Orthorhombic TlRbLi2TeSe from first principles

TlRbLi2TeSe was modelled from CsRbLi2Te2 (P4mm) by replacing Cs by Tl, then making a 3 + 3 superlattice of Te and Se (100) planes (on the ordered crystal's own axes).

PBEsol: plane-wave DFT (VASP), gave the structure
HSE06: hybrid DFT (VASP), at the PBEsol geometry
MACE-MPA-0: machine-learned potential, relaxed for itself

Computing times, on virtual CPUs of a shared AMD EPYC server
Method | k-points | One run
PBEsol (VASP) | 5×3×2 | not given
r2SCAN-L (VASP) | 5×3×2 | not given
r2SCAN (GPAW) | 5×3×2 | 13 min on 4 CPUs
CAM-B3LYP (VASP) | 3×2×1 | not given
HSE06 (VASP) | 3×2×1 | not given
MACE-MPA-0 | n/a | under 1 s on 1 CPU
One run is the wall time to compute the 18-atom cell from scratch, at fixed geometry with those k-points, plus any analysis of its bands, orbitals and charges, which differs between methods.

Spin-orbit coupling is left out of the properties listed below, though the crystal holds Te and Tl.

The crystal is orthorhombic (Pmm2). Its primitive cell in POSCAR format:
TlRbLi2TeSe
1.0
4.6046 0 0
0 7.7349 0
0 0 13.8377
Li Rb Se Te Tl
6 3 3 3 3
Direct
0 0.3283 0.1667
0 0.3433 0.4959
0 0.3433 0.8374
0.5 0.3334 0.0117
0.5 0.3334 0.3217
0.5 0.3447 0.6667
0.5 0.6973 0.1667
0.5 0.686 0.4811
0.5 0.686 0.8522
0 0.4855 0.0058
0 0.4855 0.3275
0.5 0.1461 0.1667
0 0.5439 0.6667
0.5 0.1392 0.4986
0.5 0.1392 0.8347
0 0.0483 0.0062
0 0.0483 0.3271
0 0.0083 0.6667

Band gap (eV): PBEsol gives 1.35, HSE06 gives 1.94
Formation energy (eV/atom): PBEsol gives −0.917, MACE-MPA-0 gives −0.948
Volume per atom (Å³): PBEsol gives 27.38, MACE-MPA-0 gives 29.22
Bulk modulus (GPa): MACE-MPA-0 gives 17
Harmonic-mean electron mass (m_e): PBEsol gives 0.459

In PBEsol the gap is indirect; the valence edge is mainly Te p and Tl s. CAM-B3LYP typically makes a semiconductor's gap 2.5 eV too wide. The hybrid CAM-B3LYP in the program VASP disagrees on the band gap, giving 4.25 eV.

At 0 K, MACE-MPA-0 finds no imaginary vibration in a supercell of 72 atoms.